Cubic Hf4S from first principles

Hf4S was built from Hf4O (Pm-3m) by replacing O by S.

Method
VASP relaxed the cell in r2SCAN, with PBE PAW potentials (S, Hf_pv), a 520 eV cutoff, Gaussian smearing of 0.1 eV. That geometry also served for the hybrid HSE06 (VASP). A copy was also relaxed with PBEsol (VASP) and the machine-learned potential MACE-MPA-0.

Computing times, on virtual CPUs of a shared Intel Xeon server
Method | k-points | One run
r2SCAN (VASP) | 9×9×9 | not given
r2SCAN (GPAW) | 9×9×9 | 3.5 min on 4 CPUs
PBEsol (VASP) | 9×9×9 | not given
r2SCAN+rVV10 (VASP) | 9×9×9 | not given
SCAN+rVV10 (VASP) | 9×9×9 | not given
HSE06 (VASP) | 8×8×8 | not given
MACE-MPA-0 | n/a | under 1 s on 1 CPU
One run is the wall time to compute the 5-atom cell from scratch, at fixed geometry with those k-points, plus any analysis of its bands, orbitals and charges, which differs between methods. HSE06 (VASP) takes its exact exchange from every second k-point along each axis.

The formation energy's elemental references include the S8 molecule. HSE06 tends to make a metal's bands too wide and its moments too large, so a GGA is often nearer to measurement. The density of states is a broadened average over interpolated bands, and can be 20% or more from the value at the Fermi level itself.

Properties
Property | r2SCAN | HSE06 | PBEsol | MACE-MPA-0
Formation energy (eV/atom) | −0.468 | n/a | −0.437 | −0.382
Volume per atom (Å³) | 21.61 | n/a | 21.21 | 21.85
Bulk modulus (GPa) | 136 | n/a | 136 | 150
Density of states at E_F (states/eV per atom) | 0.55 | 0.42 | 0.71 | n/a
Shear modulus (GPa) | 79 | n/a | 76 | 60
Debye temperature from elasticity (K) | 311 | n/a | 305 | 274

It has no band gap in r2SCAN, and the states at the Fermi level are mainly Hf d. It has none in HSE06 either.

Stability
At 0 K, MACE-MPA-0 finds it unstable, with imaginary vibration in a supercell of 40 atoms (down to 31i cm⁻¹).

Structure
{"space_group": "Pm-3m (No. 221)", "abc_angstrom": [4.763, 4.763, 4.763], "angles": [90, 90, 90], "sites": [["S", "1b", 0.5, 0.5, 0.5], ["Hf", "1a", 0, 0, 0], ["Hf", "3c", 0, 0.5, 0.5]]}